Relaxed structures: MgRuGa

Films of MgRuGa with (110) faces were cut to different thicknesses. Each has the bulk's composition, and bare surfaces. The in-plane lattice was held at the bulk's, and all atoms relaxed.

The (110) surface of MgRuGa (I4mm), 6.7 Å film, relaxed in r2SCAN:
9
Lattice="5.0433 -0.0112 0 -2.0102 4.0405 0 0 0 17.4924" pbc="T T F"
Ga 1.608 0.8 6.442
Mg -0.947 2.049 6.414
Ru 1.558 3.296 6.599
Ru 2.658 1.322 8.746
Ga 0.531 2.784 8.746
Mg 3.025 4.025 8.746
Ru 1.558 3.296 10.894
Ga 1.608 0.8 11.05
Mg -0.947 2.049 11.079

The (110) surface of MgRuGa (I4mm), 6.7 Å film, relaxed in PBEsol:
9
Lattice="5.0428 -0.0007 0 -2.0016 4.0232 0 0 0 17.4924" pbc="T T F"
Ga 1.618 0.805 6.447
Mg -0.941 2.042 6.392
Ru 1.56 3.286 6.622
Ru 2.665 1.326 8.746
Ga 0.515 2.766 8.746
Mg 3.039 4.021 8.746
Ru 1.56 3.286 10.871
Ga 1.618 0.805 11.046
Mg -0.941 2.042 11.101

The (110) surface of MgRuGa (I4mm), 9.0 Å film, relaxed in r2SCAN:
12
Lattice="5.0433 -0.0112 0 -2.0102 4.0405 0 0 0 19.7386" pbc="T T F"
Ga 1.603 0.798 6.416
Mg -0.942 2.051 6.435
Ru 1.559 3.296 6.576
Mg 3.027 4.026 8.733
Ru 2.63 1.308 8.753
Ga 0.571 2.804 8.77
Ga 1.576 0.784 10.969
Mg 4.032 2.006 11.006
Ru 1.625 3.329 10.986
Ru 2.564 1.276 13.162
Mg 0.063 0.031 13.304
Ga 0.598 2.818 13.323

The (110) surface of MgRuGa (I4mm), 9.0 Å film, relaxed in PBEsol:
12
Lattice="5.0428 -0.0007 0 -2.0016 4.0232 0 0 0 19.7386" pbc="T T F"
Ga 1.616 0.804 6.417
Mg -0.936 2.044 6.421
Ru 1.558 3.284 6.604
Mg 3.038 4.021 8.734
Ru 2.632 1.309 8.754
Ga 0.568 2.792 8.783
Ga 1.569 0.781 10.956
Mg 4.039 2.009 11.005
Ru 1.631 3.321 10.985
Ru 2.558 1.273 13.135
Mg 0.065 0.032 13.318
Ga 0.615 2.816 13.322

The (110) surface of MgRuGa (I4mm), 11.2 Å film, relaxed in r2SCAN:
15
Lattice="5.0433 -0.0112 0 -2.0102 4.0405 0 0 0 21.9848" pbc="T T F"
Ga 1.596 0.794 6.418
Mg -0.942 2.052 6.429
Ru 1.572 3.302 6.573
Ru 2.631 1.309 8.736
Mg 3.03 4.028 8.747
Ga 0.565 2.801 8.752
Ga 1.608 0.8 10.992
Mg 4.033 2.006 10.992
Ru 1.601 3.317 10.992
Ru 2.631 1.309 13.249
Ga 0.565 2.801 13.233
Mg 3.03 4.028 13.238
Ru 1.572 3.302 15.412
Ga 1.596 0.794 15.567
Mg -0.942 2.052 15.556

The (110) surface of MgRuGa (I4mm), 11.2 Å film, relaxed in PBEsol:
15
Lattice="5.0428 -0.0007 0 -2.0016 4.0232 0 0 0 21.9848" pbc="T T F"
Ga 1.606 0.799 6.43
Mg -0.934 2.045 6.42
Ru 1.575 3.293 6.607
Ru 2.635 1.311 8.741
Mg 0.002 0.001 8.758
Ga 0.56 2.788 8.767
Ga 1.607 0.8 10.992
Mg 4.035 2.008 10.992
Ru 1.6 3.305 10.992
Mg 0.002 0.001 13.226
Ru 2.635 1.311 13.244
Ga 0.56 2.788 13.218
Ru 1.575 3.293 15.378
Ga 1.606 0.799 15.555
Mg -0.934 2.045 15.565

The (110) surface of MgRuGa (I4mm), 13.5 Å film, relaxed in r2SCAN:
18
Lattice="5.0433 -0.0112 0 -2.0102 4.0405 0 0 0 24.2311" pbc="T T F"
Ga 1.604 0.798 6.42
Mg -0.939 2.053 6.422
Ru 1.57 3.301 6.573
Ru 2.644 1.316 8.734
Ga 0.563 2.8 8.746
Mg 3.03 4.028 8.743
Ga 1.6 0.796 10.97
Mg 4.032 2.006 11.009
Ru 1.592 3.312 10.974
Mg 3.027 4.026 13.222
Ru 2.597 1.292 13.257
Ga 0.595 2.816 13.261
Ga 1.568 0.78 15.485
Mg 4.035 2.007 15.488
Ru 1.639 3.336 15.497
Ru 2.575 1.281 17.658
Mg 0.066 0.033 17.809
Ga 0.599 2.818 17.811

The (110) surface of MgRuGa (I4mm), 13.5 Å film, relaxed in PBEsol:
18
Lattice="5.0428 -0.0007 0 -2.0016 4.0232 0 0 0 24.2311" pbc="T T F"
Ga 1.613 0.803 6.434
Mg -0.93 2.047 6.419
Ru 1.574 3.293 6.608
Ru 2.646 1.316 8.743
Mg 0.001 0 8.758
Ga 0.56 2.788 8.766
Ga 1.599 0.796 10.974
Mg 4.037 2.008 11.015
Ru 1.596 3.304 10.979
Mg 3.036 4.02 13.216
Ru 2.597 1.292 13.252
Ga 0.598 2.807 13.257
Ga 1.561 0.776 15.465
Mg -1 2.012 15.473
Ru 1.645 3.328 15.488
Ru 2.575 1.281 17.623
Mg 0.07 0.035 17.812
Ga 0.612 2.814 17.797
